Relaxed structures: Ti4PtLi

Biaxial strain was applied to Ti4PtLi in the (110) plane. Positive strain is tensile. The atoms and the rest of the lattice relaxed, so that the only stress is the imposed one.

Ti4PtLi (P4/mmm), relaxed in rev-vdW-DF2 (CP2K):
{"group": "P4/mmm", "cell": {"a": 3.04, "c": 10.858}, "sites": [["Li", "1a", 0, 0, 0], ["Pt", "1d", 0.5, 0.5, 0.5], ["Ti", "2g", 0, 0, 0.3458], ["Ti", "2h", 0.5, 0.5, 0.1857]]}

Ti4PtLi (P4/mmm), -0.8% biaxial strain in the (110) plane, relaxed in r2SCAN (our DFT code):
{"group": "Cmmm", "cell": {"a": 4.288, "b": 4.347, "c": 10.668}, "sites": [["Li", "2a", 0, 0, 0], ["Pt", "2c", 0, 0.5, 0.5], ["Ti", "4k", 0, 0, 0.3458], ["Ti", "4l", 0, 0.5, 0.1832]]}

Ti4PtLi (P4/mmm), -0.8% biaxial strain in the (110) plane, relaxed in PBEsol (our DFT code):
{"group": "Cmmm", "cell": {"a": 4.247, "b": 4.306, "c": 10.584}, "sites": [["Li", "2a", 0, 0, 0], ["Pt", "2c", 0, 0.5, 0.5], ["Ti", "4k", 0, 0, 0.3446], ["Ti", "4l", 0, 0.5, 0.1821]]}

Ti4PtLi (P4/mmm), -1.6% biaxial strain in the (110) plane, relaxed in r2SCAN (our DFT code):
{"group": "Cmmm", "cell": {"a": 4.254, "b": 4.371, "c": 10.582}, "sites": [["Li", "2a", 0, 0, 0], ["Pt", "2c", 0, 0.5, 0.5], ["Ti", "4k", 0, 0, 0.3447], ["Ti", "4l", 0, 0.5, 0.1812]]}

Ti4PtLi (P4/mmm), -1.6% biaxial strain in the (110) plane, relaxed in PBEsol (our DFT code):
{"group": "Cmmm", "cell": {"a": 4.213, "b": 4.33, "c": 10.499}, "sites": [["Li", "2a", 0, 0, 0], ["Pt", "2c", 0, 0.5, 0.5], ["Ti", "4k", 0, 0, 0.3435], ["Ti", "4l", 0, 0.5, 0.1801]]}

Ti4PtLi (P4/mmm), -2.4% biaxial strain in the (110) plane, relaxed in r2SCAN (our DFT code):
{"group": "Cmmm", "cell": {"a": 4.219, "b": 4.396, "c": 10.496}, "sites": [["Li", "2a", 0, 0, 0], ["Pt", "2c", 0, 0.5, 0.5], ["Ti", "4k", 0, 0, 0.3436], ["Ti", "4l", 0, 0.5, 0.1791]]}

Ti4PtLi (P4/mmm), -2.4% biaxial strain in the (110) plane, relaxed in PBEsol (our DFT code):
{"group": "Cmmm", "cell": {"a": 4.179, "b": 4.355, "c": 10.414}, "sites": [["Li", "2a", 0, 0, 0], ["Pt", "2c", 0, 0.5, 0.5], ["Ti", "4k", 0, 0, 0.3424], ["Ti", "4l", 0, 0.5, 0.178]]}

Ti4PtLi (P4/mmm), -2.4% biaxial strain in the (110) plane, relaxed in r2SCAN+SOC (our DFT code):
{"group": "Cmmm", "cell": {"a": 4.219, "b": 4.395, "c": 10.495}, "sites": [["Li", "2a", 0, 0, 0], ["Pt", "2c", 0, 0.5, 0.5], ["Ti", "4k", 0, 0, 0.344], ["Ti", "4l", 0, 0.5, 0.1795]]}

Ti4PtLi (P4/mmm), -2.4% biaxial strain in the (110) plane, relaxed in rev-vdW-DF2 (CP2K):
{"group": "Cmmm", "cell": {"a": 4.195, "b": 4.373, "c": 10.603}, "sites": [["Li", "2a", 0, 0, 0], ["Pt", "2c", 0, 0.5, 0.5], ["Ti", "4k", 0, 0, 0.3425], ["Ti", "4l", 0, 0.5, 0.1795]]}

Ti4PtLi (P4/mmm), -2.4% biaxial strain in the (110) plane, other dimensions held, relaxed in r2SCAN (our DFT code):
{"group": "Cmmm", "cell": {"a": 4.219, "b": 4.323, "c": 10.496}, "sites": [["Li", "2a", 0, 0, 0], ["Pt", "2c", 0, 0.5, 0.5], ["Ti", "4k", 0, 0, 0.3422], ["Ti", "4l", 0, 0.5, 0.1771]]}

Ti4PtLi (P4/mmm), -2.4% biaxial strain in the (110) plane, other dimensions held, relaxed in PBEsol (our DFT code):
{"group": "Cmmm", "cell": {"a": 4.179, "b": 4.282, "c": 10.414}, "sites": [["Li", "2a", 0, 0, 0], ["Pt", "2c", 0, 0.5, 0.5], ["Ti", "4k", 0, 0, 0.3409], ["Ti", "4l", 0, 0.5, 0.1758]]}
